Monoclinic Sc4InAl2GaN8 from first principles

This crystal was modelled from Sc4InAl3N8 (P2/m; itself made from ScN by substitution) by replacing 33.3% of the Al by Ga in an ordered pattern.

PBEsol: plane-wave DFT, gave the structure
r2SCAN0: hybrid DFT, at the PBEsol geometry
PET-OMAD-S: machine-learned potential, relaxed for itself

Computing times, on virtual CPUs of a shared Intel Xeon (Granite Rapids) server
Method | k-points | One run
PBEsol | 5×8×3 | 76 s on 1 CPU
r2SCAN | 5×8×3 | 70 s on 1 CPU
r2SCAN0 | 3×5×2 | 3.5 min on 2 CPUs
PET-OMAD-S | n/a | under 1 s on 1 CPU
One run is the wall time to compute the 16-atom cell from scratch, at fixed geometry with those k-points, plus any analysis of its bands, orbitals and charges, which differs between methods.

{"space_group": "P2/m (No. 10)", "abc_angstrom": [5.38, 3.085, 10.263], "angles": [90, 99.73, 90], "sites": [["N", "2m", 0.3862, 0, 0.1274], ["N", "2n", 0.8747, 0.5, 0.1245], ["N", "2n", 0.6392, 0.5, 0.3602], ["N", "2m", 0.109, 0, 0.3684], ["Ga", "1a", 0, 0, 0], ["Al", "2m", 0.7505, 0, 0.2478], ["Sc", "1e", 0.5, 0.5, 0], ["Sc", "2n", 0.2473, 0.5, 0.2454], ["Sc", "1f", 0, 0.5, 0.5], ["In", "1g", 0.5, 0, 0.5]]}

Property | Method and value
Band gap (eV) | PBEsol gives 0.80, r2SCAN0 gives 3.02
Formation energy (eV/atom) | PBEsol gives −1.246, PET-OMAD-S gives −1.272
Volume per atom (Å³) | PBEsol gives 10.49, PET-OMAD-S gives 10.49
Bulk modulus (GPa) | PBEsol gives 212, PET-OMAD-S gives 201
Harmonic-mean electron mass (m_e) | PBEsol gives 0.261
Harmonic-mean hole mass (m_e) | PBEsol gives 0.28

In PBEsol the gap is direct; the valence edge is mainly N p; the conduction edge is mainly Sc d.

At 0 K, PBEsol finds no imaginary vibration at the zone centre.